Relaxed structures: AlB2P3

In AlB2P3, one P atom in 18 (site 4 of 6) was replaced by Si, Ge or Se. All runs used one cell of 36 atoms, in which the atoms and the lattice relaxed.

AlB2P3 (P3m1), relaxed in HSE06 (VASP):
{"group": "P3m1", "cell": {"a": 3.374, "c": 17.337}, "sites": [["Al", "1a", 0, 0, 0.4947], ["Al", "1a", 0, 0, 0.8433], ["B", "1a", 0, 0, 0.1683], ["B", "1c", "2/3", "1/3", 0.0167], ["B", "1c", "2/3", "1/3", 0.3191], ["B", "1c", "2/3", "1/3", 0.6673], ["P", "1a", 0, 0, 0.283], ["P", "1a", 0, 0, 0.6317], ["P", "1a", 0, 0, 0.9803], ["P", "1c", "2/3", "1/3", 0.1315], ["P", "1c", "2/3", "1/3", 0.4328], ["P", "1c", "2/3", "1/3", 0.7813]]}

Si substituting for P (site 4 of 6) in AlB2P3 (P3m1), 1 in 18, relaxed in r2SCAN (VASP):
{"group": "P31m", "cell": {"a": 5.833, "c": 17.505}, "sites": [["Al", "3c", 0, 0.6678, 0.1559], ["Al", "3c", 0, 0.6683, 0.5017], ["B", "1a", 0, 0, 0.3315], ["B", "1a", 0, 0, 0.6858], ["B", "1a", 0, 0, 0.9833], ["B", "2b", "1/3", "2/3", 0.3302], ["B", "2b", "1/3", "2/3", 0.6815], ["B", "2b", "1/3", "2/3", 0.9838], ["B", "3c", 0, 0.6648, 0.8328], ["P", "1a", 0, 0, 0.2185], ["P", "1a", 0, 0, 0.8693], ["P", "2b", "1/3", "2/3", 0.2172], ["P", "2b", "1/3", "2/3", 0.568], ["P", "2b", "1/3", "2/3", 0.8699], ["P", "3c", 0, 0.6648, 0.3665], ["P", "3c", 0, 0.6671, 0.719], ["P", "3c", 0, 0.6671, 0.0202], ["Si", "1a", 0, 0, 0.5721]]}

Si substituting for P (site 4 of 6) in AlB2P3 (P3m1), 1 in 18, relaxed in PBEsol (VASP):
{"group": "P31m", "cell": {"a": 5.788, "c": 17.529}, "sites": [["Al", "3c", 0, 0.3319, 0.8457], ["Al", "3c", 0, 0.332, 0.499], ["B", "1a", 0, 0, 0.0174], ["B", "1a", 0, 0, 0.3128], ["B", "1a", 0, 0, 0.6682], ["B", "2b", "1/3", "2/3", 0.0168], ["B", "2b", "1/3", "2/3", 0.3173], ["B", "2b", "1/3", "2/3", 0.6697], ["B", "3c", 0, 0.3351, 0.1669], ["P", "1a", 0, 0, 0.131], ["P", "1a", 0, 0, 0.7804], ["P", "2b", "1/3", "2/3", 0.1303], ["P", "2b", "1/3", "2/3", 0.4301], ["P", "2b", "1/3", "2/3", 0.782], ["P", "3c", 0, 0.3328, 0.9811], ["P", "3c", 0, 0.3332, 0.2804], ["P", "3c", 0, 0.3352, 0.634], ["Si", "1a", 0, 0, 0.4263]]}

Si substituting for P (site 4 of 6) in AlB2P3 (P3m1), 1 in 18, relaxed in HSE06 (VASP):
{"group": "P31m", "cell": {"a": 5.81, "c": 17.476}, "sites": [["Al", "3c", 0, 0.3315, 0.4986], ["Al", "3c", 0, 0.3323, 0.8444], ["B", "1a", 0, 0, 0.0169], ["B", "1a", 0, 0, 0.3133], ["B", "1a", 0, 0, 0.6685], ["B", "2b", "1/3", "2/3", 0.0164], ["B", "2b", "1/3", "2/3", 0.3179], ["B", "2b", "1/3", "2/3", 0.6698], ["B", "3c", 0, 0.3352, 0.167], ["P", "1a", 0, 0, 0.1308], ["P", "1a", 0, 0, 0.7816], ["P", "2b", "1/3", "2/3", 0.1302], ["P", "2b", "1/3", "2/3", 0.4314], ["P", "2b", "1/3", "2/3", 0.7827], ["P", "3c", 0, 0.3329, 0.9803], ["P", "3c", 0, 0.3331, 0.2808], ["P", "3c", 0, 0.3351, 0.634], ["Si", "1a", 0, 0, 0.427]]}

Ge substituting for P (site 4 of 6) in AlB2P3 (P3m1), 1 in 18, relaxed in r2SCAN (VASP):
{"group": "P31m", "cell": {"a": 5.839, "c": 17.517}, "sites": [["Al", "3c", 0, 0.3317, 0.8441], ["Al", "3c", 0, 0.3373, 0.4987], ["B", "1a", 0, 0, 0.0166], ["B", "1a", 0, 0, 0.3134], ["B", "1a", 0, 0, 0.6682], ["B", "2b", "1/3", "2/3", 0.016], ["B", "2b", "1/3", "2/3", 0.3182], ["B", "2b", "1/3", "2/3", 0.6702], ["B", "3c", 0, 0.3354, 0.167], ["Ge", "1a", 0, 0, 0.4294], ["P", "1a", 0, 0, 0.1305], ["P", "1a", 0, 0, 0.7813], ["P", "2b", "1/3", "2/3", 0.1299], ["P", "2b", "1/3", "2/3", 0.4317], ["P", "2b", "1/3", "2/3", 0.7831], ["P", "3c", 0, 0.3328, 0.9797], ["P", "3c", 0, 0.333, 0.2807], ["P", "3c", 0, 0.3359, 0.6338]]}

Ge substituting for P (site 4 of 6) in AlB2P3 (P3m1), 1 in 18, relaxed in PBEsol (VASP):
{"group": "P31m", "cell": {"a": 5.793, "c": 17.544}, "sites": [["Al", "3c", 0, 0.6615, 0.5004], ["Al", "3c", 0, 0.6688, 0.1543], ["B", "1a", 0, 0, 0.332], ["B", "1a", 0, 0, 0.6879], ["B", "1a", 0, 0, 0.9826], ["B", "2b", "1/3", "2/3", 0.3297], ["B", "2b", "1/3", "2/3", 0.6832], ["B", "2b", "1/3", "2/3", 0.9834], ["B", "3c", 0, 0.6648, 0.8334], ["Ge", "1a", 0, 0, 0.5722], ["P", "1a", 0, 0, 0.2198], ["P", "1a", 0, 0, 0.8692], ["P", "2b", "1/3", "2/3", 0.2176], ["P", "2b", "1/3", "2/3", 0.5703], ["P", "2b", "1/3", "2/3", 0.87], ["P", "3c", 0, 0.6642, 0.3656], ["P", "3c", 0, 0.6668, 0.72], ["P", "3c", 0, 0.6673, 0.019]]}

Ge substituting for P (site 4 of 6) in AlB2P3 (P3m1), 1 in 18, relaxed in HSE06 (VASP):
{"group": "P31m", "cell": {"a": 5.815, "c": 17.492}, "sites": [["Al", "3c", 0, 0.6624, 0.5009], ["Al", "3c", 0, 0.6682, 0.1555], ["B", "1a", 0, 0, 0.3316], ["B", "1a", 0, 0, 0.6877], ["B", "1a", 0, 0, 0.9832], ["B", "2b", "1/3", "2/3", 0.3296], ["B", "2b", "1/3", "2/3", 0.6824], ["B", "2b", "1/3", "2/3", 0.9838], ["B", "3c", 0, 0.6645, 0.8333], ["Ge", "1a", 0, 0, 0.5717], ["P", "1a", 0, 0, 0.2187], ["P", "1a", 0, 0, 0.8693], ["P", "2b", "1/3", "2/3", 0.2169], ["P", "2b", "1/3", "2/3", 0.5689], ["P", "2b", "1/3", "2/3", 0.8701], ["P", "3c", 0, 0.6642, 0.3657], ["P", "3c", 0, 0.6668, 0.7196], ["P", "3c", 0, 0.6673, 0.0198]]}

Se substituting for P (site 4 of 6) in AlB2P3 (P3m1), 1 in 18, relaxed in r2SCAN (VASP):
{"group": "P31m", "cell": {"a": 5.854, "c": 17.48}, "sites": [["Al", "3c", 0, 0.3322, 0.8439], ["Al", "3c", 0, 0.3521, 0.4994], ["B", "1a", 0, 0, 0.0163], ["B", "1a", 0, 0, 0.3119], ["B", "1a", 0, 0, 0.6683], ["B", "2b", "1/3", "2/3", 0.0161], ["B", "2b", "1/3", "2/3", 0.3176], ["B", "2b", "1/3", "2/3", 0.6698], ["B", "3c", 0, 0.3338, 0.1667], ["P", "1a", 0, 0, 0.1303], ["P", "1a", 0, 0, 0.7814], ["P", "2b", "1/3", "2/3", 0.1302], ["P", "2b", "1/3", "2/3", 0.4315], ["P", "2b", "1/3", "2/3", 0.7827], ["P", "3c", 0, 0.333, 0.9798], ["P", "3c", 0, 0.3345, 0.6335], ["P", "3c", 0, 0.3346, 0.2807], ["Se", "1a", 0, 0, 0.4342]]}

Se substituting for P (site 4 of 6) in AlB2P3 (P3m1), 1 in 18, relaxed in PBEsol (VASP):
{"group": "P31m", "cell": {"a": 5.814, "c": 17.492}, "sites": [["Al", "3c", 0, 0.647, 0.5004], ["Al", "3c", 0, 0.6683, 0.1546], ["B", "1a", 0, 0, 0.3322], ["B", "1a", 0, 0, 0.6883], ["B", "1a", 0, 0, 0.9829], ["B", "2b", "1/3", "2/3", 0.3304], ["B", "2b", "1/3", "2/3", 0.6834], ["B", "2b", "1/3", "2/3", 0.9832], ["B", "3c", 0, 0.6663, 0.8334], ["P", "1a", 0, 0, 0.2199], ["P", "1a", 0, 0, 0.8693], ["P", "2b", "1/3", "2/3", 0.2181], ["P", "2b", "1/3", "2/3", 0.5703], ["P", "2b", "1/3", "2/3", 0.8695], ["P", "3c", 0, 0.6652, 0.7198], ["P", "3c", 0, 0.6654, 0.3661], ["P", "3c", 0, 0.667, 0.0189], ["Se", "1a", 0, 0, 0.5676]]}

Se substituting for P (site 4 of 6) in AlB2P3 (P3m1), 1 in 18, relaxed in HSE06 (VASP):
{"group": "P31m", "cell": {"a": 5.824, "c": 17.437}, "sites": [["Al", "3c", 0, 0.6482, 0.5004], ["Al", "3c", 0, 0.6674, 0.1559], ["B", "1a", 0, 0, 0.3316], ["B", "1a", 0, 0, 0.6874], ["B", "1a", 0, 0, 0.9836], ["B", "2b", "1/3", "2/3", 0.3303], ["B", "2b", "1/3", "2/3", 0.6824], ["B", "2b", "1/3", "2/3", 0.9838], ["B", "3c", 0, 0.6663, 0.8332], ["P", "1a", 0, 0, 0.2188], ["P", "1a", 0, 0, 0.8696], ["P", "2b", "1/3", "2/3", 0.218], ["P", "2b", "1/3", "2/3", 0.5692], ["P", "2b", "1/3", "2/3", 0.8698], ["P", "3c", 0, 0.6653, 0.7194], ["P", "3c", 0, 0.6658, 0.3662], ["P", "3c", 0, 0.6669, 0.0199], ["Se", "1a", 0, 0, 0.5666]]}
